Computed properties of Li4Zr2SiGeO10 (P-4m2)

This crystal was modelled from Li2TiGeO5 (P4/nmm) by replacing 50% of the Ge by Si in an ordered pattern, then replacing Ti by Zr.

We optimised the atoms and lattice with plane-wave PBEsol in Quantum ESPRESSO, keeping the symmetry. We then ran mBJ (VASP) on the result. For comparison we relaxed it with the machine-learned potential MACE-MPA-0 and PBE (VASP).

Computing times, on virtual CPUs of a shared server
Method | k-points | One run
PBEsol (Quantum ESPRESSO) | 3×3×5 | 3 min on 4 CPUs
PBE (VASP) | 3×3×5 | not given
mBJ (VASP) | 3×3×5 | not given
MACE-MPA-0 | n/a | under 1 s on 1 CPU
One run is the wall time to compute the 18-atom cell from scratch, at fixed geometry with those k-points, plus any analysis of its bands, orbitals and charges, which differs between methods.

The crystal is tetragonal, P-4m2 (No. 115), with a = 6.847 Å, c = 4.285 Å. Its sites are Li 4i (0.256, 0.256, 1/2); O 4k (0.302, 1/2, 0.216), 2g (1/2, 0, 0.331), 4j (0, 0.208, 0.238); Zr 2g (0, 1/2, 0.116); Si 1b (1/2, 1/2, 0); Ge 1a (0, 0, 0). Li has 4 O at 2.10 Å; Zr has 6 O at 1.92 to 2.37 Å; Si has 4 O at 1.64 Å.

Method | Band gap (eV) | Formation energy (eV/atom) | Volume per atom (Å³) | Harmonic-mean electron mass (m_e)
PBEsol | 4.59 | −2.650 | 11.16 | 0.939
mBJ | 5.76 | n/a | n/a | n/a
MACE-MPA-0 | n/a | −2.704 | 11.60 | n/a
PBE | 4.37 | −2.599 | 11.61 | 1.066

In PBEsol the gap is indirect; the valence edge is mainly O p; the conduction edge is mainly Zr d.

At 0 K, MACE-MPA-0 finds it unstable, with imaginary vibration at the zone centre (down to 177i cm⁻¹).